Relaxed structures: Zr3RhCu2Al3

The amount of Ga in Zr3RhCu2Al3 was varied, by putting it in place of one Al atom in cells of 27 and 18 atoms. In each cell the atoms and the lattice relaxed.

Zr3RhCu2Al3 (P-62m), relaxed in HSE06:
{"group": "P-62m", "cell": {"a": 6.508, "c": 4.13}, "sites": [["Al", "3g", 0, 0.2444, 0.5], ["Cu", "2d", "1/3", "2/3", 0.5], ["Rh", "1a", 0, 0, 0], ["Zr", "3f", 0, 0.5849, 0]]}

Ga substituting for Al in Zr3RhCu2Al3 (P-62m), 11.1% Ga, relaxed in r2SCAN:
27
Lattice="6.5549 -0.0043 4.0475 -3.2811 5.683 4.0474 -3.2737 -5.6788 4.0475" pbc="T T T"
Al -0.804 -1.393 2.025
Al 1.608 0 2.025
Ga -0.829 1.436 2.02
Zr -2.738 0.004 4.038
Zr 1.366 2.373 4.038
Zr -1.904 3.298 4.036
Rh -3.27 5.663 4.044
Zr -1.906 -3.305 4.055
Zr 1.375 -2.382 4.052
Rh 0.007 -0.013 4.051
Zr 3.815 -0.002 4.055
Cu 0.003 -3.79 6.077
Cu -3.268 -1.872 6.067
Cu 3.281 -1.898 6.077
Al -0.799 -1.397 6.07
Al 1.609 -0.007 6.07
Al -0.806 1.395 6.073
Cu -3.276 1.896 6.071
Cu 3.255 1.895 6.067
Cu -0.004 3.785 6.071
Zr 1.376 -2.384 8.102
Zr -2.747 0.001 8.098
Rh 0.001 -0.001 8.095
Zr 1.373 2.379 8.098
Al -0.805 -1.395 10.117
Al 1.611 0 10.117
Al -0.805 1.395 10.119

Ga substituting for Al in Zr3RhCu2Al3 (P-62m), 11.1% Ga, relaxed in PBEsol:
27
Lattice="6.5219 -0.003 4.0113 -3.2635 5.6526 4.0113 -3.2584 -5.6496 4.0113" pbc="T T T"
Al -0.805 -1.393 2.007
Al 1.608 0.001 2.007
Ga -0.828 1.433 2.002
Zr -1.896 -3.286 4.02
Zr 1.369 -2.371 4.016
Zr -2.728 0.004 4.001
Rh 0.006 -0.01 4.014
Zr 3.793 -0.001 4.02
Zr 1.36 2.364 4.001
Zr -1.891 3.276 3.999
Rh -3.254 5.636 4.009
Cu 0.003 -3.77 6.022
Cu -3.252 -1.864 6.012
Cu 3.263 -1.887 6.022
Al -0.798 -1.397 6.016
Al 1.609 -0.007 6.016
Al -0.806 1.395 6.019
Cu -3.26 1.885 6.017
Cu 3.241 1.884 6.012
Cu -0.003 3.766 6.017
Zr 1.372 -2.376 8.031
Zr -2.736 0.001 8.026
Rh 0 -0.001 8.023
Zr 1.367 2.37 8.026
Al -0.806 -1.395 10.027
Al 1.611 0 10.027
Al -0.805 1.394 10.029

Ga substituting for Al in Zr3RhCu2Al3 (P-62m), 11.1% Ga, relaxed in HSE06:
27
Lattice="6.5106 -0.004 4.1177 -3.2586 5.6441 4.1175 -3.2518 -5.6403 4.1177" pbc="T T T"
Al -0.796 -1.374 2.059
Al 1.588 0.003 2.059
Ga -0.812 1.407 2.055
Zr -1.905 -3.299 4.127
Zr 1.357 -2.35 4.124
Zr -2.698 0.006 4.109
Rh 0.011 -0.019 4.124
Zr 3.809 0 4.127
Zr 1.344 2.34 4.109
Zr -1.902 3.294 4.102
Rh -3.245 5.62 4.11
Cu 0.005 -3.763 6.182
Cu -3.247 -1.86 6.171
Cu 3.256 -1.885 6.182
Al -0.79 -1.379 6.176
Al 1.589 -0.006 6.176
Al -0.795 1.378 6.177
Cu -3.253 1.884 6.174
Cu 3.234 1.883 6.171
Cu -0.006 3.759 6.174
Zr 1.356 -2.349 8.247
Zr -2.707 0.003 8.24
Rh 0 0 8.234
Zr 1.351 2.346 8.24
Al -0.797 -1.377 10.292
Al 1.591 0.002 10.292
Al -0.795 1.377 10.296

Ga substituting for Al in Zr3RhCu2Al3 (P-62m), 16.7% Ga, relaxed in r2SCAN:
{"group": "Amm2", "cell": {"a": 8.071, "b": 11.355, "c": 6.572}, "sites": [["Al", "2b", 0.5, 0, 0.7544], ["Al", "4d", 0, 0.1226, 0.1223], ["Al", "4e", 0.5, 0.123, 0.1241], ["Cu", "4d", 0, 0.1681, 0.4983], ["Cu", "4e", 0.5, 0.1665, 0.5002], ["Ga", "2a", 0, 0, 0.7468], ["Rh", "4c", 0.2506, 0, 0.0029], ["Zr", "4c", 0.2486, 0, 0.4193], ["Zr", "8f", 0.2489, 0.2087, 0.7911]]}

Ga substituting for Al in Zr3RhCu2Al3 (P-62m), 16.7% Ga, relaxed in PBEsol:
{"group": "Amm2", "cell": {"a": 7.997, "b": 11.301, "c": 6.536}, "sites": [["Al", "2a", 0, 0, 0.7532], ["Al", "4d", 0, 0.1235, 0.1249], ["Al", "4e", 0.5, 0.1232, 0.1228], ["Cu", "4d", 0, 0.1666, 0.5003], ["Cu", "4e", 0.5, 0.168, 0.4985], ["Ga", "2b", 0.5, 0, 0.746], ["Rh", "4c", 0.2495, 0, 0.0023], ["Zr", "4c", 0.2514, 0, 0.4202], ["Zr", "8f", 0.2511, 0.209, 0.7907]]}

Ga substituting for Al in Zr3RhCu2Al3 (P-62m), 16.7% Ga, relaxed in HSE06:
{"group": "Amm2", "cell": {"a": 8.216, "b": 11.276, "c": 6.525}, "sites": [["Al", "2b", 0.5, 0, 0.756], ["Al", "4d", 0, 0.122, 0.1207], ["Al", "4e", 0.5, 0.1224, 0.1231], ["Cu", "4d", 0, 0.1678, 0.4982], ["Cu", "4e", 0.5, 0.1664, 0.5001], ["Ga", "2a", 0, 0, 0.7502], ["Rh", "4c", 0.2514, 0, 0.0039], ["Zr", "4c", 0.2478, 0, 0.4165], ["Zr", "8f", 0.2483, 0.2072, 0.7921]]}
